Relaxed structures: CaPtAl2

In CaPtAl2, one Ca atom in 8 was replaced by Na, Cd or Hf. All runs used one cell of 32 atoms, in which the atoms and the lattice relaxed.

CaPtAl2 (R3m), relaxed in PBEsol (our DFT code):
{"group": "R3m", "cell": {"a": 4.306, "c": 15.676}, "sites": [["Al", "3a", 0, 0, 0.5406], ["Al", "3a", 0, 0, 0.8002], ["Ca", "3a", 0, 0, 0.9998], ["Pt", "3a", 0, 0, 0.1861]]}

CaPtAl2 (R3m), relaxed in vdW-DF3-opt2 (Quantum ESPRESSO):
{"group": "R3m", "cell": {"a": 4.321, "c": 15.614}, "sites": [["Al", "3a", 0, 0, 0.5415], ["Al", "3a", 0, 0, 0.7985], ["Ca", "3a", 0, 0, 0.9996], ["Pt", "3a", 0, 0, 0.187]]}

CaPtAl2 (R3m), relaxed in r2SCAN+D3(BJ) (our DFT code):
{"group": "R3m", "cell": {"a": 4.302, "c": 15.729}, "sites": [["Al", "3a", 0, 0, 0.1988], ["Al", "3a", 0, 0, 0.4605], ["Ca", "3a", 0, 0, 0.0001], ["Pt", "3a", 0, 0, 0.8139]]}

CaPtAl2 (R3m), relaxed in HSE06 (our DFT code):
{"group": "R3m", "cell": {"a": 4.319, "c": 15.978}, "sites": [["Al", "3a", 0, 0, 0.5386], ["Al", "3a", 0, 0, 0.8024], ["Ca", "3a", 0, 0, 0.0002], ["Pt", "3a", 0, 0, 0.1855]]}

Na substituting for Ca in CaPtAl2 (R3m), 1 in 8, relaxed in r2SCAN (our DFT code):
{"group": "R3m", "cell": {"a": 8.634, "c": 31.839}, "sites": [["Al", "3a", 0, 0, 0.0955], ["Al", "3a", 0, 0, 0.2328], ["Al", "3a", 0, 0, 0.5991], ["Al", "3a", 0, 0, 0.7318], ["Al", "9b", 0.0006, 0.5003, 0.2304], ["Al", "9b", 0.0013, 0.5006, 0.7302], ["Al", "9b", 0.0022, 0.5011, 0.099], ["Al", "9b", 0.0044, 0.5022, 0.5986], ["Ca", "3a", 0, 0, 0.4997], ["Ca", "9b", 0.1667, 0.3335, 0.8334], ["Ca", "9b", 0.1682, 0.3364, 0.3335], ["Na", "3a", 0, 0, 0.9991], ["Pt", "3a", 0, 0, 0.4058], ["Pt", "3a", 0, 0, 0.9064], ["Pt", "9b", 0, 0.5, 0.9076], ["Pt", "9b", 0.001, 0.5005, 0.4083]]}

Na substituting for Ca in CaPtAl2 (R3m), 1 in 8, relaxed in PBEsol (our DFT code):
{"group": "R3m", "cell": {"a": 8.613, "c": 31.31}, "sites": [["Al", "3a", 0, 0, 0.0967], ["Al", "3a", 0, 0, 0.2326], ["Al", "3a", 0, 0, 0.5997], ["Al", "3a", 0, 0, 0.7312], ["Al", "9b", 0.0005, 0.5002, 0.2292], ["Al", "9b", 0.0016, 0.5008, 0.7292], ["Al", "9b", 0.0024, 0.5012, 0.1], ["Al", "9b", 0.0052, 0.5026, 0.5998], ["Ca", "3a", 0, 0, 0.4997], ["Ca", "9b", 0.1674, 0.3348, 0.8336], ["Ca", "9b", 0.1682, 0.3363, 0.3337], ["Na", "3a", 0, 0, 0.9994], ["Pt", "3a", 0, 0, 0.4055], ["Pt", "3a", 0, 0, 0.9059], ["Pt", "9b", 0.0011, 0.5006, 0.408], ["Pt", "9b", 0.1667, 0.3335, 0.2406]]}

Na substituting for Ca in CaPtAl2 (R3m), 1 in 8, relaxed in vdW-DF3-opt2 (Quantum ESPRESSO):
{"group": "R3m", "cell": {"a": 8.642, "c": 31.141}, "sites": [["Al", "3a", 0, 0, 0.0976], ["Al", "3a", 0, 0, 0.2324], ["Al", "3a", 0, 0, 0.6004], ["Al", "3a", 0, 0, 0.7311], ["Al", "9b", 0.0003, 0.5001, 0.2287], ["Al", "9b", 0.002, 0.501, 0.7283], ["Al", "9b", 0.0029, 0.5015, 0.1009], ["Al", "9b", 0.0056, 0.5028, 0.601], ["Ca", "3a", 0, 0, 0.4998], ["Ca", "9b", 0.1679, 0.3357, 0.8338], ["Ca", "9b", 0.1685, 0.337, 0.3338], ["Na", "3a", 0, 0, 0.9995], ["Pt", "3a", 0, 0, 0.405], ["Pt", "3a", 0, 0, 0.9056], ["Pt", "9b", 0.0012, 0.5006, 0.4074], ["Pt", "9b", 0.1668, 0.3335, 0.2401]]}

Na substituting for Ca in CaPtAl2 (R3m), 1 in 8, relaxed in r2SCAN+D3(BJ) (our DFT code):
{"group": "R3m", "cell": {"a": 8.604, "c": 31.363}, "sites": [["Al", "3a", 0, 0, 0.2681], ["Al", "3a", 0, 0, 0.4007], ["Al", "3a", 0, 0, 0.7668], ["Al", "3a", 0, 0, 0.9042], ["Al", "9b", 0.1668, 0.3337, 0.1034], ["Al", "9b", 0.1674, 0.3348, 0.6039], ["Al", "9b", 0.168, 0.336, 0.2338], ["Al", "9b", 0.1692, 0.3383, 0.7338], ["Ca", "3a", 0, 0, 0.5003], ["Ca", "9b", 0.0015, 0.5007, 0.4998], ["Ca", "9b", 0.0038, 0.5019, 0.9997], ["Na", "3a", 0, 0, 0.0007], ["Pt", "3a", 0, 0, 0.0936], ["Pt", "3a", 0, 0, 0.5946], ["Pt", "9b", 0, 0.5, 0.0928], ["Pt", "9b", 0.1672, 0.3344, 0.9255]]}

Na substituting for Ca in CaPtAl2 (R3m), 1 in 8, relaxed in HSE06 (our DFT code):
{"group": "R3m", "cell": {"a": 8.638, "c": 31.93}, "sites": [["Al", "3a", 0, 0, 0.268], ["Al", "3a", 0, 0, 0.4009], ["Al", "3a", 0, 0, 0.7667], ["Al", "3a", 0, 0, 0.905], ["Al", "9b", 0.167, 0.3341, 0.1029], ["Al", "9b", 0.1672, 0.3344, 0.6028], ["Al", "9b", 0.1678, 0.3356, 0.2343], ["Al", "9b", 0.169, 0.338, 0.735], ["Ca", "3a", 0, 0, 0.5003], ["Ca", "9b", 0.0003, 0.5001, 0.5], ["Ca", "9b", 0.0032, 0.5016, 0.9998], ["Na", "3a", 0, 0, 0.001], ["Pt", "3a", 0, 0, 0.0936], ["Pt", "3a", 0, 0, 0.5944], ["Pt", "9b", 0.1667, 0.3334, 0.4258], ["Pt", "9b", 0.1672, 0.3343, 0.925]]}

Cd substituting for Ca in CaPtAl2 (R3m), 1 in 8, relaxed in r2SCAN (our DFT code):
{"group": "R3m", "cell": {"a": 8.62, "c": 31.453}, "sites": [["Al", "3a", 0, 0, 0.0943], ["Al", "3a", 0, 0, 0.2353], ["Al", "3a", 0, 0, 0.5989], ["Al", "3a", 0, 0, 0.7329], ["Al", "9b", 0.0007, 0.5003, 0.2296], ["Al", "9b", 0.0026, 0.5013, 0.7274], ["Al", "9b", 0.005, 0.5025, 0.0993], ["Al", "9b", 0.0071, 0.5036, 0.601], ["Ca", "3a", 0, 0, 0.4993], ["Ca", "9b", 0.1673, 0.3346, 0.8337], ["Ca", "9b", 0.1705, 0.3411, 0.3337], ["Cd", "3a", 0, 0, 0.9998], ["Pt", "3a", 0, 0, 0.4037], ["Pt", "3a", 0, 0, 0.9098], ["Pt", "9b", 0.0003, 0.5002, 0.9079], ["Pt", "9b", 0.0011, 0.5006, 0.4073]]}

Cd substituting for Ca in CaPtAl2 (R3m), 1 in 8, relaxed in PBEsol (our DFT code):
{"group": "R3m", "cell": {"a": 8.597, "c": 30.877}, "sites": [["Al", "3a", 0, 0, 0.2668], ["Al", "3a", 0, 0, 0.4008], ["Al", "3a", 0, 0, 0.7643], ["Al", "3a", 0, 0, 0.9045], ["Al", "9b", 0.1667, 0.3334, 0.105], ["Al", "9b", 0.1682, 0.3363, 0.6075], ["Al", "9b", 0.1696, 0.3392, 0.2329], ["Al", "9b", 0.1709, 0.3418, 0.7307], ["Ca", "3a", 0, 0, 0.5007], ["Ca", "9b", 0.0036, 0.5018, 0.4993], ["Ca", "9b", 0.01, 0.505, 0.9995], ["Cd", "3a", 0, 0, 0.9999], ["Pt", "3a", 0, 0, 0.0908], ["Pt", "3a", 0, 0, 0.5968], ["Pt", "9b", 0.1667, 0.3334, 0.4259], ["Pt", "9b", 0.1671, 0.3342, 0.9266]]}

Cd substituting for Ca in CaPtAl2 (R3m), 1 in 8, relaxed in vdW-DF3-opt2 (Quantum ESPRESSO):
{"group": "R3m", "cell": {"a": 8.627, "c": 30.824}, "sites": [["Al", "3a", 0, 0, 0.0966], ["Al", "3a", 0, 0, 0.2353], ["Al", "3a", 0, 0, 0.6001], ["Al", "3a", 0, 0, 0.7326], ["Al", "9b", 0.0002, 0.5001, 0.2277], ["Al", "9b", 0.0032, 0.5016, 0.7256], ["Al", "9b", 0.0056, 0.5028, 0.1013], ["Al", "9b", 0.0091, 0.5045, 0.6033], ["Ca", "3a", 0, 0, 0.4994], ["Ca", "9b", 0.169, 0.3379, 0.8341], ["Ca", "9b", 0.1714, 0.3428, 0.3339], ["Cd", "3a", 0, 0, 0.9999], ["Pt", "3a", 0, 0, 0.4029], ["Pt", "3a", 0, 0, 0.908], ["Pt", "9b", 0.0011, 0.5006, 0.4065], ["Pt", "9b", 0.1667, 0.3335, 0.2404]]}

Cd substituting for Ca in CaPtAl2 (R3m), 1 in 8, relaxed in r2SCAN+D3(BJ) (our DFT code):
{"group": "R3m", "cell": {"a": 8.588, "c": 31.001}, "sites": [["Al", "3a", 0, 0, 0.2669], ["Al", "3a", 0, 0, 0.401], ["Al", "3a", 0, 0, 0.764], ["Al", "3a", 0, 0, 0.9051], ["Al", "9b", 0.1669, 0.3337, 0.1044], ["Al", "9b", 0.168, 0.336, 0.6066], ["Al", "9b", 0.1693, 0.3386, 0.2334], ["Al", "9b", 0.1708, 0.3415, 0.7315], ["Ca", "3a", 0, 0, 0.5008], ["Ca", "9b", 0.003, 0.5015, 0.4994], ["Ca", "9b", 0.0089, 0.5044, 0.9996], ["Cd", "3a", 0, 0, 0.9999], ["Pt", "3a", 0, 0, 0.0907], ["Pt", "3a", 0, 0, 0.5968], ["Pt", "9b", 0.1668, 0.3335, 0.4258], ["Pt", "9b", 0.1672, 0.3344, 0.9265]]}

Cd substituting for Ca in CaPtAl2 (R3m), 1 in 8, relaxed in HSE06 (our DFT code):
{"group": "R3m", "cell": {"a": 8.623, "c": 31.546}, "sites": [["Al", "3a", 0, 0, 0.094], ["Al", "3a", 0, 0, 0.2354], ["Al", "3a", 0, 0, 0.5989], ["Al", "3a", 0, 0, 0.7332], ["Al", "9b", 0.0008, 0.5004, 0.2298], ["Al", "9b", 0.0023, 0.5011, 0.7277], ["Al", "9b", 0.0052, 0.5026, 0.0994], ["Al", "9b", 0.0072, 0.5036, 0.6007], ["Ca", "3a", 0, 0, 0.4993], ["Ca", "9b", 0.167, 0.334, 0.8336], ["Ca", "9b", 0.1706, 0.3412, 0.3337], ["Cd", "3a", 0, 0, 0.9994], ["Pt", "3a", 0, 0, 0.4034], ["Pt", "3a", 0, 0, 0.9096], ["Pt", "9b", 0.0004, 0.5002, 0.9078], ["Pt", "9b", 0.0008, 0.5004, 0.4072]]}

Hf substituting for Ca in CaPtAl2 (R3m), 1 in 8, relaxed in r2SCAN (our DFT code):
{"group": "R3m", "cell": {"a": 8.599, "c": 31.217}, "sites": [["Al", "3a", 0, 0, 0.2632], ["Al", "3a", 0, 0, 0.4028], ["Al", "3a", 0, 0, 0.7625], ["Al", "3a", 0, 0, 0.9044], ["Al", "9b", 0.0027, 0.5014, 0.7691], ["Al", "9b", 0.1677, 0.3354, 0.6117], ["Al", "9b", 0.169, 0.338, 0.7276], ["Al", "9b", 0.1701, 0.3403, 0.2357], ["Ca", "3a", 0, 0, 0.5009], ["Ca", "9b", 0.0094, 0.5047, 0.4991], ["Ca", "9b", 0.018, 0.509, 0.0001], ["Hf", "3a", 0, 0, 0.999], ["Pt", "3a", 0, 0, 0.0858], ["Pt", "3a", 0, 0, 0.5954], ["Pt", "9b", 0.0007, 0.5004, 0.5956], ["Pt", "9b", 0.1672, 0.3344, 0.4254]]}

Hf substituting for Ca in CaPtAl2 (R3m), 1 in 8, relaxed in PBEsol (our DFT code):
{"group": "R3m", "cell": {"a": 8.579, "c": 30.699}, "sites": [["Al", "3a", 0, 0, 0.2623], ["Al", "3a", 0, 0, 0.4023], ["Al", "3a", 0, 0, 0.7625], ["Al", "3a", 0, 0, 0.9035], ["Al", "9b", 0.003, 0.5015, 0.7702], ["Al", "9b", 0.1673, 0.3345, 0.613], ["Al", "9b", 0.1689, 0.3378, 0.7262], ["Al", "9b", 0.1706, 0.3411, 0.2344], ["Ca", "3a", 0, 0, 0.501], ["Ca", "9b", 0.0102, 0.5051, 0.4989], ["Ca", "9b", 0.022, 0.511, 0.9999], ["Hf", "3a", 0, 0, 0.999], ["Pt", "3a", 0, 0, 0.0865], ["Pt", "3a", 0, 0, 0.5963], ["Pt", "9b", 0.0016, 0.5008, 0.596], ["Pt", "9b", 0.1672, 0.3344, 0.4259]]}

Hf substituting for Ca in CaPtAl2 (R3m), 1 in 8, relaxed in vdW-DF3-opt2 (Quantum ESPRESSO):
{"group": "R3m", "cell": {"a": 8.607, "c": 30.597}, "sites": [["Al", "3a", 0, 0, 0.097], ["Al", "3a", 0, 0, 0.2386], ["Al", "3a", 0, 0, 0.5981], ["Al", "3a", 0, 0, 0.7386], ["Al", "9b", 0.0008, 0.5004, 0.7196], ["Al", "9b", 0.0054, 0.5027, 0.6079], ["Al", "9b", 0.0082, 0.5041, 0.1001], ["Al", "9b", 0.1682, 0.3364, 0.562], ["Ca", "3a", 0, 0, 0.499], ["Ca", "9b", 0.1729, 0.3459, 0.8345], ["Ca", "9b", 0.179, 0.3579, 0.3336], ["Hf", "3a", 0, 0, 0.0009], ["Pt", "3a", 0, 0, 0.403], ["Pt", "3a", 0, 0, 0.9128], ["Pt", "9b", 0.0009, 0.5005, 0.9071], ["Pt", "9b", 0.1675, 0.3351, 0.7369]]}

Hf substituting for Ca in CaPtAl2 (R3m), 1 in 8, relaxed in r2SCAN+D3(BJ) (our DFT code):
{"group": "R3m", "cell": {"a": 8.569, "c": 30.803}, "sites": [["Al", "3a", 0, 0, 0.096], ["Al", "3a", 0, 0, 0.2382], ["Al", "3a", 0, 0, 0.5973], ["Al", "3a", 0, 0, 0.7378], ["Al", "9b", 0.0015, 0.5008, 0.7212], ["Al", "9b", 0.0052, 0.5026, 0.6063], ["Al", "9b", 0.0073, 0.5037, 0.0984], ["Al", "9b", 0.168, 0.3361, 0.5635], ["Ca", "3a", 0, 0, 0.499], ["Ca", "9b", 0.1718, 0.3436, 0.8344], ["Ca", "9b", 0.1767, 0.3534, 0.3334], ["Hf", "3a", 0, 0, 0.001], ["Pt", "3a", 0, 0, 0.404], ["Pt", "3a", 0, 0, 0.9133], ["Pt", "9b", 0.0011, 0.5005, 0.9076], ["Pt", "9b", 0.1672, 0.3343, 0.7375]]}

Hf substituting for Ca in CaPtAl2 (R3m), 1 in 8, relaxed in HSE06 (our DFT code):
{"group": "R3m", "cell": {"a": 8.602, "c": 31.272}, "sites": [["Al", "3a", 0, 0, 0.2621], ["Al", "3a", 0, 0, 0.4035], ["Al", "3a", 0, 0, 0.7622], ["Al", "3a", 0, 0, 0.9047], ["Al", "9b", 0.0031, 0.5015, 0.7685], ["Al", "9b", 0.1678, 0.3355, 0.6123], ["Al", "9b", 0.169, 0.338, 0.7269], ["Al", "9b", 0.1706, 0.3412, 0.2364], ["Ca", "3a", 0, 0, 0.5012], ["Ca", "9b", 0.0093, 0.5047, 0.4988], ["Ca", "9b", 0.0188, 0.5094, 0.0001], ["Hf", "3a", 0, 0, 0.9995], ["Pt", "3a", 0, 0, 0.0863], ["Pt", "3a", 0, 0, 0.5954], ["Pt", "9b", 0.0008, 0.5004, 0.5957], ["Pt", "9b", 0.1672, 0.3344, 0.4253]]}
